Computed properties of SnGeSbGaTe5 (P3m1)

This crystal was built from Ge2SbGaTe5 (P3m1; itself made from Ge2Sb2Te5 by substitution) by replacing 50% of the Ge by Sn in an ordered pattern.

The geometry is from rVV10 (420 eV cutoff) under symmetry constraints.

Computing times, on virtual CPUs of a shared Intel Xeon (Granite Rapids) server
Method | k-points | One run
rVV10 | 9×9×2 | 4.2 min on 1 CPU
r2SCAN+rVV10 | 9×9×2 | 1.9 min on 1 CPU
HSE03 | 5×5×1 | 3.2 min on 2 CPUs
One run is the wall time to compute the 9-atom cell from scratch, at fixed geometry with those k-points, plus any analysis of its bands, orbitals and charges, which differs between methods.

The geometry comes from the rVV10 functional, which tends to make lattice constants too large, by up to about 3%.

Property | rVV10
Formation energy (eV/atom) | −0.154
Volume per atom (Å³) | 31.12

It has no band gap in rVV10.

The crystal is trigonal, P3m1 (No. 156), with a = 4.337 Å, c = 17.193 Å. Its sites are Ga 1a (0, 0, 0.3303); Sn 1b (1/3, 2/3, 0.9010); Ge 1c (2/3, 1/3, 0.1191); Sb 1a (0, 0, 0.6666); Te 1a (0, 0, 0.0120), 1c (2/3, 1/3, 0.7860), 1b (1/3, 2/3, 0.2120), 1b (1/3, 2/3, 0.5653), 1c (2/3, 1/3, 0.4076). Ga has 6 Te at 2.84 to 3.23 Å; Sn has 6 Te at 3.15 to 3.19 Å; Ge has 6 Te at 2.97 to 3.11 Å.